Relaxed structures: MnFe5Al6

Films of MnFe5Al6 with (010) faces were cut to different thicknesses. Each has the bulk's composition, and bare surfaces. Indices refer to the conventional cell of the ordered crystal (Cmmm). On the cubic axes of the simpler crystal in which Mn and Fe aren't told apart, (010) is of the type {110}. The in-plane lattice was held at the bulk's, and all atoms relaxed.

The (010) surface of MnFe5Al6 (Cmmm), 6.1 Å film, spin-polarized, relaxed in PBEsol:
12
Lattice="5.7513 0 0 0 4.0267 0 0 0 17.1361" pbc="T T F"
Al 1.467 2.013 6.392
Al 4.285 2.013 6.392
Fe 2.876 0 6.551
Fe 0 0 6.687
Al 1.54 0 8.568
Al 4.211 0 8.568
Mn 0 2.013 8.568
Fe 2.876 2.013 8.568
Fe 0 0 10.449
Fe 2.876 0 10.585
Al 1.467 2.013 10.744
Al 4.285 2.013 10.744

The (010) surface of MnFe5Al6 (Cmmm), 6.1 Å film, spin-polarized, relaxed in r2SCAN (doubtful):
12
Lattice="6.0155 0 0 0 4.0423 0 0 0 17.1361" pbc="T T F"
Al 1.505 2.021 6.328
Al 4.511 2.021 6.328
Fe 3.008 0 6.517
Fe 0 0 6.574
Al 1.538 0 8.568
Al 4.478 0 8.568
Mn 0 2.021 8.568
Fe 3.008 2.021 8.568
Fe 0 0 10.562
Fe 3.008 0 10.619
Al 1.505 2.021 10.808
Al 4.511 2.021 10.808

The (010) surface of MnFe5Al6 (Cmmm), 12.1 Å film, spin-polarized, relaxed in PBEsol:
24
Lattice="5.7513 0 0 0 4.0267 0 0 0 23.1929" pbc="T T F"
Al 1.475 2.013 6.245
Al 4.277 2.013 6.245
Fe 0 0 6.675
Fe 2.876 0 6.672
Mn 0 2.013 8.36
Fe 2.876 2.013 8.414
Al 1.473 0 8.688
Al 4.278 0 8.688
Fe 0 0 10.609
Fe 2.876 0 10.637
Al 1.442 2.013 10.575
Al 4.309 2.013 10.575
Al 1.442 0 12.618
Al 4.309 0 12.618
Fe 0 2.013 12.584
Fe 2.876 2.013 12.556
Al 1.473 2.013 14.505
Al 4.278 2.013 14.505
Mn 0 0 14.833
Fe 2.876 0 14.779
Fe 0 2.013 16.518
Fe 2.876 2.013 16.521
Al 1.475 0 16.948
Al 4.277 0 16.948

The (010) surface of MnFe5Al6 (Cmmm), 12.1 Å film, spin-polarized, relaxed in r2SCAN (doubtful):
24
Lattice="6.0155 0 0 0 4.0423 0 0 0 23.1929" pbc="T T F"
Al 1.495 2.021 6.149
Al 4.52 2.021 6.149
Fe 0 0 6.549
Fe 3.008 0 6.616
Fe 3.008 2.021 8.307
Mn 0 2.021 8.351
Al 1.561 0 8.667
Al 4.455 0 8.667
Al 1.49 2.021 10.513
Al 4.525 2.021 10.513
Fe 0 0 10.591
Fe 3.008 0 10.788
Fe 3.008 2.021 12.405
Fe 0 2.021 12.602
Al 1.49 0 12.68
Al 4.525 0 12.68
Al 1.561 2.021 14.526
Al 4.455 2.021 14.526
Mn 0 0 14.842
Fe 3.008 0 14.886
Fe 0 2.021 16.644
Fe 3.008 2.021 16.577
Al 1.495 0 17.044
Al 4.52 0 17.044

The (010) surface of MnFe5Al6 (Cmmm), 18.2 Å film, spin-polarized, relaxed in PBEsol:
36
Lattice="5.7513 0 0 0 4.0267 0 0 0 29.2497" pbc="T T F"
Al 1.466 2.013 6.24
Al 4.286 2.013 6.24
Fe 0 0 6.669
Fe 2.876 0 6.68
Mn 0 2.013 8.377
Fe 2.876 2.013 8.401
Al 1.465 0 8.69
Al 4.287 0 8.69
Fe 0 0 10.598
Fe 2.876 0 10.604
Al 1.445 2.013 10.595
Al 4.307 2.013 10.595
Al 1.468 0 12.571
Al 4.283 0 12.571
Fe 2.876 2.013 12.601
Fe 0 2.013 12.672
Mn 0 0 14.625
Fe 2.876 0 14.625
Al 1.513 2.013 14.625
Al 4.239 2.013 14.625
Fe 0 2.013 16.578
Fe 2.876 2.013 16.648
Al 1.468 0 16.679
Al 4.283 0 16.679
Fe 2.876 0 18.646
Fe 0 0 18.652
Al 1.445 2.013 18.654
Al 4.307 2.013 18.654
Al 1.465 0 20.56
Al 4.287 0 20.56
Fe 2.876 2.013 20.848
Mn 0 2.013 20.873
Fe 0 0 22.58
Fe 2.876 0 22.57
Al 1.466 2.013 23.01
Al 4.286 2.013 23.01

The (010) surface of MnFe5Al6 (Cmmm), 18.2 Å film, spin-polarized, relaxed in r2SCAN (doubtful):
36
Lattice="6.0155 0 0 0 4.0423 0 0 0 29.2497" pbc="T T F"
Al 1.488 2.021 6.242
Al 4.527 2.021 6.242
Fe 3.008 0 6.533
Fe 0 0 6.601
Fe 3.008 2.021 8.398
Mn 0 2.021 8.495
Al 1.569 0 8.607
Al 4.447 0 8.607
Fe 3.008 0 10.521
Fe 0 0 10.552
Al 1.6 2.021 10.625
Al 4.416 2.021 10.625
Al 1.62 0 12.527
Al 4.395 0 12.527
Fe 3.008 2.021 12.609
Fe 0 2.021 12.669
Mn 0 0 14.625
Fe 3.008 0 14.625
Al 1.643 2.021 14.625
Al 4.373 2.021 14.625
Fe 0 2.021 16.58
Fe 3.008 2.021 16.64
Al 1.62 0 16.722
Al 4.395 0 16.722
Al 1.6 2.021 18.625
Al 4.416 2.021 18.625
Fe 0 0 18.697
Fe 3.008 0 18.729
Al 1.569 0 20.643
Al 4.447 0 20.643
Mn 0 2.021 20.755
Fe 3.008 2.021 20.852
Fe 0 0 22.649
Fe 3.008 0 22.716
Al 1.488 2.021 23.007
Al 4.527 2.021 23.007
